Relaxed structures: TiNb2Ru3

Films of TiNb2Ru3 were cut with (10-10) or (11-20) faces. Each has the bulk's composition, and bare surfaces. Indices refer to the conventional cell of the ordered crystal (P-3m1). On the cubic axes of the simpler crystal in which Ti and Nb aren't told apart, (10-10) is of the type {211} and (11-20) is of the type {110}. The in-plane lattice was held at the bulk's, and all atoms relaxed.

TiNb2Ru3 (P-3m1), relaxed in r2SCAN:
{"group": "P-3m1", "cell": {"a": 4.426, "c": 5.425}, "sites": [["Nb", "2d", "1/3", "2/3", 0.1687], ["Ru", "1a", 0, 0, 0], ["Ru", "2d", "1/3", "2/3", 0.6606], ["Ti", "1b", 0, 0, 0.5]]}

TiNb2Ru3 (P-3m1), relaxed in r2SCAN+D3(BJ):
{"group": "P-3m1", "cell": {"a": 4.406, "c": 5.399}, "sites": [["Nb", "2d", "1/3", "2/3", 0.1686], ["Ru", "1a", 0, 0, 0], ["Ru", "2d", "1/3", "2/3", 0.6605], ["Ti", "1b", 0, 0, 0.5]]}

The (10-10) surface of TiNb2Ru3 (P-3m1), 11.4 Å film, relaxed in r2SCAN:
18
Lattice="4.4258 0 0 0 5.4243 0 0 0 23.1547" pbc="T T F"
Nb 0 0.956 6.554
Ru 0 3.583 6.719
Ti 2.213 2.792 7.587
Ru 2.213 0.19 7.772
Ru 0 1.798 9.039
Nb 0 4.485 8.98
Nb 2.213 0.935 10.29
Ru 2.213 3.596 10.28
Ru 0 0 11.577
Ti 0 2.712 11.577
Ru 2.213 1.828 12.875
Nb 2.213 4.49 12.864
Ru 0 3.626 14.116
Nb 0 0.939 14.175
Ru 2.213 5.234 15.383
Ti 2.213 2.632 15.568
Ru 0 1.841 16.436
Nb 0 4.468 16.601

The (10-10) surface of TiNb2Ru3 (P-3m1), 11.4 Å film, relaxed in PBEsol:
18
Lattice="4.3949 0 0 0 5.3979 0 0 0 23.1547" pbc="T T F"
Nb 0 0.972 6.589
Ru 0 3.597 6.746
Ti 2.197 2.797 7.627
Ru 2.197 0.195 7.778
Ru 0 1.803 9.048
Nb 0 4.481 9.009
Nb 2.197 0.928 10.303
Ru 2.197 3.576 10.282
Ru 0 0 11.577
Ti 0 2.699 11.577
Ru 2.197 1.821 12.873
Nb 2.197 4.47 12.852
Nb 0 0.916 14.146
Ru 0 3.595 14.107
Ru 2.197 5.203 15.377
Ti 2.197 2.601 15.528
Ru 0 1.801 16.409
Nb 0 4.426 16.566

The (10-10) surface of TiNb2Ru3 (P-3m1), 11.4 Å film, relaxed in r2SCAN+D3(BJ):
18
Lattice="4.4053 0 0 0 5.3999 0 0 0 23.1547" pbc="T T F"
Nb 0 0.953 6.552
Ru 0 3.575 6.723
Ti 2.203 2.781 7.597
Ru 2.203 0.187 7.776
Ru 0 1.794 9.044
Nb 0 4.469 8.99
Nb 2.203 0.932 10.296
Ru 2.203 3.581 10.282
Ru 0 0 11.577
Ti 0 2.7 11.577
Ru 2.203 1.819 12.872
Nb 2.203 4.468 12.859
Ru 0 3.606 14.111
Nb 0 0.931 14.165
Ru 2.203 5.213 15.378
Ti 2.203 2.619 15.558
Ru 0 1.825 16.432
Nb 0 4.447 16.603

The (11-20) surface of TiNb2Ru3 (P-3m1), 8.8 Å film, relaxed in r2SCAN:
24
Lattice="5.4243 0 0 0 7.6657 0 0 0 19.5957" pbc="T T F"
Nb 4.504 1.298 6.406
Ti 2.712 3.833 6.399
Nb 0.921 6.368 6.406
Ru 1.834 1.261 6.663
Ru 0 3.833 6.663
Ru 3.59 6.404 6.663
Ti 2.712 0 8.637
Ru 0 0 8.664
Ru 3.613 2.548 8.688
Nb 0.933 2.554 8.656
Ru 1.811 5.118 8.688
Nb 4.492 5.112 8.656
Ru 1.811 1.285 10.908
Nb 4.492 1.279 10.939
Ru 0 3.833 10.932
Nb 0.933 6.387 10.939
Ru 3.613 6.38 10.908
Ti 2.712 3.833 10.959
Ru 0 0 12.933
Ru 3.59 2.572 12.933
Ru 1.834 5.094 12.933
Ti 2.712 0 13.197
Nb 0.921 2.535 13.19
Nb 4.504 5.131 13.19

The (11-20) surface of TiNb2Ru3 (P-3m1), 8.8 Å film, relaxed in PBEsol:
24
Lattice="5.3979 0 0 0 7.6123 0 0 0 19.5957" pbc="T T F"
Nb 4.483 1.285 6.445
Ti 2.699 3.806 6.44
Nb 0.915 6.327 6.445
Ru 1.821 1.254 6.672
Ru 0 3.806 6.671
Ru 3.577 6.359 6.672
Ru 0 0 8.668
Ti 2.699 0 8.652
Nb 0.926 2.537 8.671
Ru 3.592 2.532 8.691
Ru 1.806 5.08 8.691
Nb 4.472 5.075 8.671
Ru 1.806 1.274 10.905
Nb 4.472 1.269 10.925
Ru 0 3.806 10.928
Ti 2.699 3.806 10.944
Nb 0.926 6.343 10.925
Ru 3.592 6.339 10.905
Ru 0 0 12.925
Ru 3.577 2.552 12.923
Ru 1.821 5.06 12.923
Ti 2.699 0 13.155
Nb 0.915 2.521 13.15
Nb 4.483 5.092 13.15

The (11-20) surface of TiNb2Ru3 (P-3m1), 8.8 Å film, relaxed in r2SCAN+D3(BJ):
24
Lattice="5.3999 0 0 0 7.6303 0 0 0 19.5957" pbc="T T F"
Nb 4.484 1.291 6.402
Ti 2.7 3.815 6.398
Nb 0.916 6.339 6.402
Ru 1.825 1.257 6.663
Ru 0 3.815 6.663
Ru 3.575 6.374 6.663
Ti 2.7 0 8.641
Ru 0 0 8.666
Nb 0.928 2.542 8.661
Ru 3.596 2.536 8.69
Ru 1.804 5.095 8.69
Nb 4.472 5.089 8.661
Ru 1.804 1.279 10.906
Nb 4.472 1.274 10.934
Ru 0 3.815 10.93
Nb 0.928 6.357 10.934
Ru 3.596 6.351 10.906
Ti 2.7 3.815 10.954
Ru 0 0 12.932
Ru 3.575 2.559 12.933
Ru 1.825 5.072 12.933
Ti 2.7 0 13.198
Nb 0.916 2.524 13.194
Nb 4.484 5.107 13.194
